Relaxed structures: Ti2VMoN2

Films of Ti2VMoN2 with (100) faces were cut to different thicknesses. Each has the bulk's composition, and bare surfaces. Indices refer to the conventional cell of the ordered crystal (Imm2). On the tetragonal axes of the simpler crystal in which V and Mo aren't told apart, (100) is of the type {100}. The in-plane lattice was held at the bulk's, and all atoms relaxed.

Ti2VMoN2 (Imm2), relaxed in PBEsol (VASP):
{"group": "Imm2", "cell": {"a": 4.02, "b": 4.191, "c": 8.331}, "sites": [["Mo", "2b", 0, 0.5, 0.0073], ["N", "2a", 0, 0, 0.001], ["N", "2b", 0, 0.5, 0.2527], ["Ti", "2a", 0, 0, 0.2455], ["Ti", "2a", 0, 0, 0.7605], ["V", "2b", 0, 0.5, 0.4831]]}

The (100) surface of Ti2VMoN2 (Imm2), 4.0 Å film, relaxed in r2SCAN (VASP):
12
Lattice="4.2532 0 0 0 8.3446 0 0 0 15.0102" pbc="T T F"
N 0 2.013 6.221
N 2.127 4.182 6.221
Ti 2.127 2.189 6.462
Ti 2.127 6.151 6.616
V 0 0.203 6.748
Mo 0 4.038 6.662
V 2.127 4.376 8.263
Mo 2.127 8.21 8.348
Ti 0 1.979 8.394
Ti 0 6.361 8.548
N 0 0.009 8.79
N 2.127 6.185 8.789

The (100) surface of Ti2VMoN2 (Imm2), 4.0 Å film, relaxed in PBEsol (VASP):
12
Lattice="4.1906 0 0 0 8.3307 0 0 0 15.0102" pbc="T T F"
N 0 2.006 6.241
N 2.095 4.183 6.243
Ti 2.095 2.184 6.482
Mo 0 4.02 6.639
Ti 2.095 6.154 6.61
V 0 0.198 6.751
V 2.095 4.363 8.259
Ti 0 1.988 8.4
Mo 2.095 8.185 8.371
Ti 0 6.349 8.528
N 0 0.018 8.767
N 2.095 6.171 8.769

The (100) surface of Ti2VMoN2 (Imm2), 6.0 Å film, relaxed in r2SCAN (VASP):
18
Lattice="4.2532 0 0 0 8.3446 0 0 0 17.0204" pbc="T T F"
N 0 2.02 6.298
N 2.127 4.19 6.397
Ti 2.127 2.175 6.532
Ti 2.127 6.154 6.541
V 0 0.207 6.645
Mo 0 4.046 6.798
Ti 0 2.043 8.51
V 2.127 4.206 8.51
N 2.127 6.217 8.51
Ti 0 6.293 8.51
N 0 8.342 8.51
Mo 2.127 8.329 8.51
Mo 0 4.046 10.223
V 0 0.207 10.376
Ti 2.127 2.175 10.488
Ti 2.127 6.154 10.48
N 2.127 4.19 10.623
N 0 2.02 10.723

The (100) surface of Ti2VMoN2 (Imm2), 6.0 Å film, relaxed in PBEsol (VASP):
18
Lattice="4.1906 0 0 0 8.3307 0 0 0 17.0204" pbc="T T F"
N 0 2.025 6.308
N 2.095 4.18 6.421
Ti 2.095 6.143 6.543
V 0 0.208 6.649
Ti 2.095 2.178 6.552
Mo 0 4.026 6.712
N 0 0.007 8.51
Ti 0 2.048 8.51
V 2.095 4.226 8.51
N 2.095 6.197 8.51
Ti 0 6.286 8.51
Mo 2.095 8.276 8.51
Mo 0 4.026 10.309
V 0 0.208 10.371
Ti 2.095 2.178 10.468
Ti 2.095 6.143 10.477
N 2.095 4.18 10.599
N 0 2.025 10.713

The (100) surface of Ti2VMoN2 (Imm2), 8.0 Å film, relaxed in r2SCAN (VASP):
24
Lattice="4.2532 0 0 0 8.3446 0 0 0 19.0306" pbc="T T F"
N 0 2.003 6.301
N 2.127 4.187 6.346
Ti 2.127 6.145 6.529
Ti 2.127 2.17 6.561
V 0 0.199 6.695
Mo 0 4.04 6.683
Ti 0 2.066 8.526
V 2.127 4.243 8.467
N 2.127 6.227 8.482
Ti 0 6.279 8.52
Mo 2.127 8.334 8.453
N 0 0.001 8.592
N 2.127 4.174 10.438
N 0 2.055 10.549
Ti 2.127 2.107 10.511
Ti 2.127 6.238 10.504
V 0 0.071 10.564
Mo 0 4.162 10.578
V 2.127 4.371 12.336
Mo 2.127 8.212 12.347
Ti 0 1.973 12.502
Ti 0 6.343 12.469
N 0 0.015 12.685
N 2.127 6.175 12.73

The (100) surface of Ti2VMoN2 (Imm2), 8.0 Å film, relaxed in PBEsol (VASP):
24
Lattice="4.1906 0 0 0 8.3307 0 0 0 19.0306" pbc="T T F"
N 0 2.006 6.317
N 2.095 4.178 6.386
Ti 2.095 6.14 6.535
Ti 2.095 2.171 6.58
V 0 0.195 6.694
Mo 0 4.025 6.684
Ti 0 2.051 8.529
V 2.095 4.255 8.479
N 2.095 6.213 8.485
Ti 0 6.29 8.524
Mo 2.095 8.287 8.48
N 0 0.008 8.585
N 2.095 4.173 10.445
N 0 2.047 10.546
Ti 2.095 2.125 10.506
Ti 2.095 6.216 10.502
V 0 0.089 10.551
Mo 0 4.122 10.55
V 2.095 4.36 12.337
Mo 2.095 8.19 12.347
Ti 0 1.974 12.496
Ti 0 6.336 12.45
N 0 0.013 12.645
N 2.095 6.172 12.713
